Relaxed structures: HgO

In HgO, one Hg atom in 12 was replaced by Ni, As or Se. All runs used one cell of 24 atoms, in which the atoms and the lattice relaxed.

Ni substituting for Hg in HgO (P3221), 1 in 12, spin-polarized, relaxed in r2SCAN+rVV10:
24
Lattice="7.1871 0 0 -3.5936 5.9522 -0.226 0 -0.315 8.6314" pbc="T T T"
Hg 5.022 2.216 -0.077
O 0.18 2.948 1.287
O 1.948 -0.053 1.439
O 5.589 -0.053 1.439
O 3.774 2.899 1.364
Hg 1.429 3.631 2.728
Hg -2.294 3.757 2.849
Hg -0.4 0.654 2.938
Hg 3.192 0.664 2.885
O 2.668 4.256 4.219
O 4.479 1.302 4.326
O 0.764 1.233 4.478
O -1.287 4.564 4.454
Hg 2.67 2.685 5.63
Hg -0.924 2.847 5.652
Ni 1.023 -0.21 5.754
Hg 4.574 -0.21 5.754
O 2.306 0.969 6.829
O 4.357 4.299 6.805
O 0.886 4.231 6.956
O -0.926 1.276 7.063
Hg 3.194 4.878 8.344
Hg 1.299 1.775 8.433
Hg -0.401 4.868 8.398

Ni substituting for Hg in HgO (P3221), 1 in 12, spin-polarized, relaxed in rVV10:
24
Lattice="7.3471 0 0 -3.6735 6.1215 -0.1873 0 -0.2625 8.7727" pbc="T T T"
Hg 5.092 2.296 -0.002
O 0.161 3.008 1.274
O 2.027 -0.044 1.462
O 5.755 -0.044 1.462
O 3.834 3.026 1.463
Hg 1.418 3.738 2.739
Hg 3.294 0.72 2.926
Hg -0.394 0.687 3.011
Hg -2.359 3.925 2.96
O 2.653 4.41 4.258
O 4.591 1.394 4.403
O 0.757 1.287 4.617
O -1.305 4.747 4.593
Hg 2.748 2.809 5.709
Ni 1.106 -0.175 5.848
Hg 4.72 -0.175 5.848
Hg -0.926 2.963 5.8
O 2.368 1.025 6.917
O 4.43 4.484 6.893
O 0.918 4.377 7.106
O 6.327 1.361 7.252
Hg 1.315 1.846 8.55
Hg 3.28 5.085 8.498
Hg -0.379 5.051 8.583

As substituting for Hg in HgO (P3221), 1 in 12, relaxed in r2SCAN+rVV10:
24
Lattice="7.1567 -0.1778 -0.2724 -3.737 6.2311 0.4207 -0.3269 0.3861 8.8036" pbc="T T T"
Hg 4.641 2.337 -0.059
Hg 1.063 2.116 0.076
Hg 2.924 5.547 0.201
Hg -0.429 5.276 0.347
O 1.964 0.013 1.205
O 3.382 3.221 1.289
O 5.442 0.033 1.354
O -0.066 3.029 1.632
Hg 3.056 0.744 2.779
Hg 4.714 3.838 2.779
Hg 6.506 0.753 2.983
Hg 1.222 3.887 2.992
O 4.232 1.436 4.301
O 2.641 4.589 4.343
O -0.934 4.509 4.372
O 0.209 1.486 5.095
Hg 2.473 3.279 5.89
As 1.259 0.369 5.986
Hg -1.265 3.367 6.022
Hg 0.697 6.222 6.174
O 1.882 1.698 7.149
O 5.55 1.947 7.333
O -3.435 5.651 7.517
O 0.583 4.873 7.735

As substituting for Hg in HgO (P3221), 1 in 12, relaxed in rVV10:
24
Lattice="7.3659 -0.1642 -0.2359 -3.8304 6.3464 0.3949 -0.2864 0.3779 8.9262" pbc="T T T"
Hg 4.803 2.385 -0.033
Hg 1.103 2.146 0.069
Hg 3.013 5.633 0.191
Hg -0.449 5.388 0.354
O 2.013 0.031 1.267
O 3.516 3.29 1.334
O 5.603 0.023 1.399
O -0.049 3.064 1.66
Hg 3.16 0.793 2.844
Hg 4.862 3.953 2.86
Hg 6.711 0.772 3.046
Hg 1.259 3.963 3.039
O 4.38 1.491 4.386
O -0.951 4.625 4.434
O 2.718 4.686 4.4
O 0.265 1.521 5.142
As 1.326 0.358 6.046
Hg 2.61 3.34 5.982
Hg -1.236 3.417 6.097
Hg 0.765 6.352 6.253
O 2.004 1.705 7.252
O 5.792 1.968 7.468
O -3.458 5.708 7.582
O 0.64 4.97 7.842

Se substituting for Hg in HgO (P3221), 1 in 12, relaxed in r2SCAN+rVV10:
24
Lattice="7.2368 0 0 -3.6184 6.2595 0.5164 0 0.7185 8.9423" pbc="T T T"
Hg 1.455 2.468 0.3
Hg 5.061 2.631 0.292
Hg -0.442 5.623 0.562
O 1.957 0.12 1.49
O 5.552 0.12 1.49
O 3.814 3.424 1.699
O 0.195 3.075 1.798
Hg 3.177 0.876 2.935
Hg 6.644 0.776 3.108
Hg 1.442 3.868 3.205
Hg -2.163 4.031 3.197
O 4.385 1.682 4.36
O -0.685 4.652 4.467
O 2.715 4.669 4.577
O 0.207 1.469 4.91
Se 1.246 0.479 5.962
Hg 4.482 0.479 5.962
Hg -0.825 3.619 6.178
Hg 2.793 3.599 6.262
O 3.825 5.748 7.529
O -0.903 2.548 7.863
O 2.934 2.565 7.972
O 0.766 5.535 8.08
Hg 3.025 6.442 9.331

Se substituting for Hg in HgO (P3221), 1 in 12, relaxed in rVV10:
24
Lattice="7.4099 0 0 -3.705 6.3665 0.5352 0 0.7435 9.1151" pbc="T T T"
Hg 1.451 2.499 0.307
Hg 5.156 2.664 0.297
Hg -0.442 5.722 0.583
O 2.008 0.124 1.519
O 5.676 0.124 1.519
O 3.879 3.491 1.726
O 0.174 3.124 1.848
Hg 3.263 0.892 2.991
Hg 6.815 0.807 3.164
Hg 1.451 3.951 3.276
Hg -2.253 4.116 3.267
O 4.516 1.71 4.434
O -0.73 4.74 4.558
O 2.781 4.757 4.66
O 0.263 1.515 5.006
Se 1.309 0.496 6.077
Hg 4.61 0.496 6.077
Hg -0.852 3.68 6.301
Hg 2.853 3.678 6.388
O 3.968 5.843 7.683
O -0.923 2.601 8.029
O 2.975 2.618 8.13
O 0.811 5.648 8.255
Hg 3.11 6.551 9.525
